Ca8BiPTe4Br2 (C222)

Ca8BiPTe4Br2 was modelled from Ca4BiTe2Br (I4/mmm) by rearranging the Te and Bi atoms into a pattern of space group Cccm, then replacing 50% of the Bi by Sb in an ordered pattern, then replacing Sb by P.

Method
HSE06: hybrid DFT (VASP), gave the structure
r2SCAN: meta-GGA DFT (VASP), relaxed for itself

Computing times, on virtual CPUs of a shared Intel Xeon server
Method | k-points | One run
HSE06 (VASP) | 2×2×2 | not given
r2SCAN (VASP) | 4×4×3 | not given
GLLB-SC (GPAW) | 4×4×3 | 6.3 min on 4 CPUs
MGGAC (VASP) | 4×4×3 | not given
CAM-B3LYP (VASP) | 2×2×2 | not given
One run is the wall time to compute the 16-atom cell from scratch, at fixed geometry with those k-points, plus any analysis of its bands, orbitals and charges, which differs between methods. Semilocal runs correct the energies, forces and stresses of HSE06 (VASP) for a coarse k-mesh, and a single run's time leaves them out.

Spin-orbit coupling is left out of the properties listed below, though the crystal holds Bi and Te. The formation energy's elemental references include the Br2 molecule and orthorhombic P. The HSE06 k-mesh is coarse, which can put its gap about 0.05 eV off.

Properties
Band gap (eV): HSE06 gives 1.41, r2SCAN gives 1.02
Formation energy (eV/atom): HSE06 gives −1.677, r2SCAN gives −1.782
Volume per atom (Å³): HSE06 gives 31.01, r2SCAN gives 30.96

In HSE06 the gap is direct; the valence edge is mainly Bi p and Te p; the conduction edge is mainly Ca d. CAM-B3LYP typically makes a semiconductor's gap 2.5 eV too wide. The hybrid CAM-B3LYP in the program VASP disagrees on the band gap, giving 4.00 eV. GLLB-SC in the program GPAW disagrees on the band gap, giving 2.07 eV.

Stability
At 0 K, the machine-learned potential PET-OMat-S finds no imaginary vibration at the zone centre.

Structure
data_Ca8BiPTe4Br2
_symmetry_space_group_name_H-M 'C222'
_symmetry_Int_Tables_number 21
_cell_length_a 8.904
_cell_length_b 12.509
_cell_length_c 8.909
_cell_angle_alpha 90
_cell_angle_beta 90
_cell_angle_gamma 90
loop_
_atom_site_label
_atom_site_fract_x
_atom_site_fract_y
_atom_site_fract_z
Ca1 0 0.2501 0.5
Ca2 0 0.2286 0
Ca3 0.2327 0.0021 0.7644
Br1 0.25 0.25 0.2437
Te1 0 0.5 0.5
P1 0 0 0
Bi1 0 0 0.5
Te2 0 0.5 0
Te3 0.25 0.75 0.247